Crystal record: LaRuGe2 (R-3m)

This crystal was built from LaNiGe2 (R-3m) by replacing Ni by Ru.

We optimised the atoms and lattice with plane-wave r2SCAN, keeping the symmetry. For comparison we relaxed it with the hybrid HSE06.

Computing times, on virtual CPUs of a shared AMD EPYC server
Method | k-points | One run
r2SCAN | 11×11×11 | 39 s on 1 CPU
HSE06 | 9×9×9 | 33 s on 6 CPUs
PBEsol+DMFT (w2dynamics) | 12×12×12 | not given
One run is the wall time to compute the 4-atom cell from scratch, at fixed geometry with those k-points, plus any analysis of its bands, orbitals and charges, which differs between methods. DMFT's k-points and times are for primitive cells, which can have fewer atoms, and one run covers its bands and all the iterations of its loop.

In a related crystal, the Drude plasma energy (mean over directions) still moved with a finer grid through the Fermi surface. The plasma energy is the unscreened one, from the bands' slopes on the Fermi surface, which was sampled on a fine grid of its own, and not on the k-mesh. It is not the plasmon's energy, which is shifted by transitions between bands. Among metals that have been measured, Drude fits to optical data mostly come within 10% of such values for simple and noble metals. They are up to about 40% lower for transition metals and their compounds, and lower still for strongly correlated ones. The mean over directions is a root mean square, and can be far from the value in any one direction: here the values in the basal plane and along c differ by a factor of up to 1.7. The product ρλ of resistivity and mean free path follows from the Fermi surface alone, which was sampled on a fine grid of its own, and not on the k-mesh. It assumes one mean free path λ for all electrons, and gives neither ρ nor λ by itself. The smaller it is, the less resistivity a thin film's or wire's surfaces add. As a guide to real films it is rough: among metals that have been measured, fits to resistivity against thickness match it for some, and are larger for most, at times tenfold. The mean over directions is a harmonic one, and can be far from the value in any one direction: here the values in the basal plane and along c differ by a factor of up to 2.5. HSE06 tends to make a metal's bands too wide and its moments too large, so a GGA is often nearer to measurement.

The crystal is trigonal (R-3m). Its primitive cell in POSCAR format:
LaRuGe2
1.0
2.1057 3.6472 0
-2.1057 3.6472 0
0 -2.4315 5.3311
Ru Ge La
1 2 1
Direct
0.5 0.5 0.5
0.2134 0.2134 0.6402
0.7866 0.7866 0.3598
0 0 0

At 0 K, r2SCAN finds no imaginary vibration at the zone centre, though PBEsol in a DFT program finds an imaginary vibration in a supercell of 256 atoms, which may only come from too few k-points.

Property | r2SCAN | HSE06
Formation energy (eV/atom) | −0.655 | −0.708
Volume per atom (Å³) | 20.47 | 20.22
Drude plasma energy (mean over directions), in eV | 4.18 | n/a
Resistivity times mean free path, ρλ (mean over directions), in 10⁻¹⁶ Ω m² | 13.7 | n/a

It has no band gap in r2SCAN, and the states at the Fermi level are mainly Ru d and Ge p. It has none in HSE06 either. Dynamical mean-field theory (PBEsol+DMFT in w2dynamics; U = 4.7 eV and J = 0.62 eV on Ru d; no 4f states) describes the paramagnet at 600 K. Such results depend on U and J. The paramagnet is a Fermi liquid. It has a mass enhancement of 1.1 and no large unscreened d moment.